Relaxed structures: Ag5Cu3

In Ag5Cu3, a fraction x of the Cu atoms was replaced by Au. Every composition used one cell of 8 atoms with 3 of these sites, and the atoms and the lattice relaxed.

Ag5Cu3 (Pmm2), relaxed in PBEsol (VASP):
{"group": "Pmm2", "cell": {"a": 2.838, "b": 5.715, "c": 7.258}, "sites": [["Ag", "1a", 0, 0, 0.4725], ["Ag", "1b", 0, 0.5, 0.015], ["Ag", "1b", 0, 0.5, 0.4518], ["Ag", "2h", 0.5, 0.2497, 0.7445], ["Cu", "1a", 0, 0, 0.9964], ["Cu", "2h", 0.5, 0.2219, 0.2216]]}

Ag5Cu2Au (Pmm2), relaxed in PBEsol (VASP):
{"group": "Pmm2", "cell": {"a": 2.871, "b": 5.742, "c": 7.457}, "sites": [["Ag", "1a", 0, 0, 0.4632], ["Ag", "1b", 0, 0.5, 0.0027], ["Ag", "1b", 0, 0.5, 0.4627], ["Ag", "2h", 0.5, 0.25, 0.7331], ["Au", "1a", 0, 0, 0.007], ["Cu", "2h", 0.5, 0.2507, 0.233]]}

Ag5CuAu2 (Pmm2), relaxed in PBEsol (VASP):
{"group": "Pmm2", "cell": {"a": 2.866, "b": 5.74, "c": 7.83}, "sites": [["Ag", "1a", 0, 0, 0.4839], ["Ag", "1b", 0, 0.5, 0.4847], ["Ag", "1b", 0, 0.5, 0.98], ["Ag", "2h", 0.5, 0.2416, 0.7424], ["Au", "2h", 0.5, 0.2443, 0.2235], ["Cu", "1a", 0, 0, 0.9873]]}

Ag5Au3 (Pmm2), relaxed in PBEsol (VASP):
{"group": "Pmm2", "cell": {"a": 2.867, "b": 5.742, "c": 8.13}, "sites": [["Ag", "1a", 0, 0, 0.4843], ["Ag", "1b", 0, 0.5, 0.4849], ["Ag", "1b", 0, 0.5, 0.9827], ["Ag", "2h", 0.5, 0.2506, 0.733], ["Au", "1a", 0, 0, 0.981], ["Au", "2h", 0.5, 0.2508, 0.2345]]}
